Relaxed structures: Cd4Se3Te

Biaxial strain was applied to Cd4Se3Te in the (100) plane. Positive strain is tensile. Indices refer to the conventional cell of the ordered crystal (Cm). On the hexagonal axes of the simpler crystal in which Se and Te aren't told apart, (100) is of the type {0001}. The atoms and the rest of the lattice relaxed, so that the only stress is the imposed one.

Cd4Se3Te (Cm), relaxed in r2SCAN (VASP):
{"group": "Cm", "cell": {"a": 16.319, "b": 4.421, "c": 7.635, "beta": 117.86}, "sites": [["Cd", "2a", 0.0082, 0.5, 0.8387], ["Cd", "2a", 0.2408, 0.5, 0.3959], ["Cd", "2a", 0.251, 0, 0.9282], ["Cd", "2a", 0.4993, 0.5, 0.3367], ["Se", "2a", 0.0568, 0.5, 0.2255], ["Se", "2a", 0.066, 0, 0.7324], ["Se", "2a", 0.3127, 0.5, 0.1472], ["Te", "2a", 0.3134, 0, 0.6437]]}

Cd4Se3Te (Cm), relaxed in vdW-DF-cx (SIESTA):
{"group": "Cm", "cell": {"a": 16.152, "b": 4.395, "c": 7.571, "beta": 117.84}, "sites": [["Cd", "2a", 0.0092, 0.5, 0.8379], ["Cd", "2a", 0.2385, 0.5, 0.3936], ["Cd", "2a", 0.2532, 0, 0.9302], ["Cd", "2a", 0.4995, 0.5, 0.3395], ["Se", "2a", 0.0543, 0.5, 0.2234], ["Se", "2a", 0.0675, 0, 0.7344], ["Se", "2a", 0.3126, 0.5, 0.148], ["Te", "2a", 0.3133, 0, 0.6412]]}

Cd4Se3Te (Cm), -1.2% biaxial strain in the (100) plane, relaxed in r2SCAN (VASP):
{"group": "Cm", "cell": {"a": 16.408, "b": 4.368, "c": 7.544, "beta": 117.32}, "sites": [["Cd", "2a", 0.0074, 0.5, 0.8373], ["Cd", "2a", 0.2391, 0.5, 0.3948], ["Cd", "2a", 0.2503, 0, 0.9272], ["Cd", "2a", 0.4978, 0.5, 0.3357], ["Se", "2a", 0.0577, 0.5, 0.2267], ["Se", "2a", 0.0675, 0, 0.7334], ["Se", "2a", 0.3136, 0.5, 0.1487], ["Te", "2a", 0.3149, 0, 0.6446]]}

Cd4Se3Te (Cm), -1.2% biaxial strain in the (100) plane, relaxed in PBEsol (VASP):
{"group": "Cm", "cell": {"a": 16.275, "b": 4.33, "c": 7.48, "beta": 117.31}, "sites": [["Cd", "2a", 0.0071, 0.5, 0.8368], ["Cd", "2a", 0.2391, 0.5, 0.3948], ["Cd", "2a", 0.2503, 0, 0.9273], ["Cd", "2a", 0.4979, 0.5, 0.3358], ["Se", "2a", 0.0576, 0.5, 0.2264], ["Se", "2a", 0.0675, 0, 0.7334], ["Se", "2a", 0.3138, 0.5, 0.1491], ["Te", "2a", 0.3149, 0, 0.6446]]}

Cd4Se3Te (Cm), -1.2% biaxial strain in the (100) plane, relaxed in vdW-DF-cx (SIESTA):
{"group": "Cm", "cell": {"a": 16.237, "b": 4.342, "c": 7.481, "beta": 117.2}, "sites": [["Cd", "2a", 0.0094, 0.5, 0.8352], ["Cd", "2a", 0.2349, 0.5, 0.3939], ["Cd", "2a", 0.2544, 0, 0.9299], ["Cd", "2a", 0.4966, 0.5, 0.3383], ["Se", "2a", 0.0537, 0.5, 0.2225], ["Se", "2a", 0.0706, 0, 0.7355], ["Se", "2a", 0.3127, 0.5, 0.1517], ["Te", "2a", 0.3158, 0, 0.6413]]}

Cd4Se3Te (Cm), +1.2% biaxial strain in the (100) plane, relaxed in r2SCAN (VASP):
{"group": "Cm", "cell": {"a": 16.23, "b": 4.474, "c": 7.727, "beta": 118.4}, "sites": [["Cd", "2a", 0.0009, 0, 0.338], ["Cd", "2a", 0.0091, 0.5, 0.8399], ["Cd", "2a", 0.2424, 0.5, 0.3969], ["Cd", "2a", 0.2518, 0, 0.9293], ["Se", "2a", 0.0559, 0.5, 0.2244], ["Se", "2a", 0.0646, 0, 0.7314], ["Se", "2a", 0.3118, 0.5, 0.1458], ["Te", "2a", 0.3118, 0, 0.6425]]}

Cd4Se3Te (Cm), +1.2% biaxial strain in the (100) plane, relaxed in PBEsol (VASP):
{"group": "Cm", "cell": {"a": 16.096, "b": 4.436, "c": 7.662, "beta": 118.4}, "sites": [["Cd", "2a", 0.001, 0, 0.3378], ["Cd", "2a", 0.0089, 0.5, 0.8395], ["Cd", "2a", 0.2425, 0.5, 0.3973], ["Cd", "2a", 0.2518, 0, 0.9295], ["Se", "2a", 0.0559, 0.5, 0.224], ["Se", "2a", 0.0645, 0, 0.7312], ["Se", "2a", 0.3119, 0.5, 0.1462], ["Te", "2a", 0.3118, 0, 0.6428]]}

Cd4Se3Te (Cm), +1.2% biaxial strain in the (100) plane, relaxed in vdW-DF-cx (SIESTA):
{"group": "Cm", "cell": {"a": 16.056, "b": 4.447, "c": 7.663, "beta": 118.48}, "sites": [["Cd", "2a", 0.0017, 0, 0.3406], ["Cd", "2a", 0.0097, 0.5, 0.8401], ["Cd", "2a", 0.2414, 0.5, 0.3944], ["Cd", "2a", 0.2529, 0, 0.9306], ["Se", "2a", 0.0543, 0.5, 0.2235], ["Se", "2a", 0.0649, 0, 0.733], ["Se", "2a", 0.312, 0.5, 0.1455], ["Te", "2a", 0.3113, 0, 0.6405]]}

Cd4Se3Te (Cm), +2.4% biaxial strain in the (100) plane, relaxed in r2SCAN (VASP):
{"group": "Cm", "cell": {"a": 16.143, "b": 4.528, "c": 7.819, "beta": 118.94}, "sites": [["Cd", "2a", 0.0022, 0, 0.3391], ["Cd", "2a", 0.0101, 0.5, 0.8413], ["Cd", "2a", 0.2439, 0.5, 0.3981], ["Cd", "2a", 0.2527, 0, 0.9303], ["Se", "2a", 0.055, 0.5, 0.2232], ["Se", "2a", 0.0633, 0, 0.7305], ["Se", "2a", 0.3108, 0.5, 0.1446], ["Te", "2a", 0.3104, 0, 0.6413]]}

Cd4Se3Te (Cm), +2.4% biaxial strain in the (100) plane, relaxed in PBEsol (VASP):
{"group": "Cm", "cell": {"a": 16.007, "b": 4.488, "c": 7.753, "beta": 118.95}, "sites": [["Cd", "2a", 0.0025, 0, 0.3392], ["Cd", "2a", 0.0098, 0.5, 0.8409], ["Cd", "2a", 0.244, 0.5, 0.3982], ["Cd", "2a", 0.2527, 0, 0.9304], ["Se", "2a", 0.055, 0.5, 0.223], ["Se", "2a", 0.0632, 0, 0.7304], ["Se", "2a", 0.311, 0.5, 0.1448], ["Te", "2a", 0.3102, 0, 0.6414]]}

Cd4Se3Te (Cm), +2.4% biaxial strain in the (100) plane, relaxed in vdW-DF-cx (SIESTA):
{"group": "Cm", "cell": {"a": 15.952, "b": 4.5, "c": 7.754, "beta": 119.05}, "sites": [["Cd", "2a", 0.0033, 0, 0.341], ["Cd", "2a", 0.0109, 0.5, 0.8422], ["Cd", "2a", 0.2439, 0.5, 0.3965], ["Cd", "2a", 0.2532, 0, 0.9313], ["Se", "2a", 0.0538, 0.5, 0.2227], ["Se", "2a", 0.0627, 0, 0.7309], ["Se", "2a", 0.3108, 0.5, 0.1435], ["Te", "2a", 0.3098, 0, 0.6401]]}

Cd4Se3Te (Cm), +2.4% biaxial strain in the (100) plane, other dimensions held, relaxed in r2SCAN (VASP):
{"group": "Cm", "cell": {"a": 16.406, "b": 4.528, "c": 7.819, "beta": 118.42}, "sites": [["Cd", "2a", 0.0007, 0, 0.337], ["Cd", "2a", 0.009, 0.5, 0.8404], ["Cd", "2a", 0.2433, 0.5, 0.3979], ["Cd", "2a", 0.2511, 0, 0.9286], ["Se", "2a", 0.0568, 0.5, 0.2249], ["Se", "2a", 0.0642, 0, 0.731], ["Se", "2a", 0.3116, 0.5, 0.1455], ["Te", "2a", 0.3117, 0, 0.6429]]}

Cd4Se3Te (Cm), +2.4% biaxial strain in the (100) plane, other dimensions held, relaxed in PBEsol (VASP):
{"group": "Cm", "cell": {"a": 16.27, "b": 4.488, "c": 7.753, "beta": 118.42}, "sites": [["Cd", "2a", 0.0009, 0, 0.3371], ["Cd", "2a", 0.0086, 0.5, 0.8398], ["Cd", "2a", 0.2433, 0.5, 0.3981], ["Cd", "2a", 0.2512, 0, 0.9287], ["Se", "2a", 0.0568, 0.5, 0.2248], ["Se", "2a", 0.0641, 0, 0.731], ["Se", "2a", 0.3118, 0.5, 0.1457], ["Te", "2a", 0.3116, 0, 0.643]]}

Cd4Se3Te (Cm), +2.4% biaxial strain in the (100) plane, other dimensions held, relaxed in vdW-DF-cx (SIESTA):
{"group": "Cm", "cell": {"a": 16.239, "b": 4.5, "c": 7.754, "beta": 118.42}, "sites": [["Cd", "2a", 0.0014, 0, 0.339], ["Cd", "2a", 0.0094, 0.5, 0.8404], ["Cd", "2a", 0.2424, 0.5, 0.3962], ["Cd", "2a", 0.2521, 0, 0.9298], ["Se", "2a", 0.0554, 0.5, 0.2242], ["Se", "2a", 0.0644, 0, 0.7321], ["Se", "2a", 0.3117, 0.5, 0.1451], ["Te", "2a", 0.3114, 0, 0.6415]]}
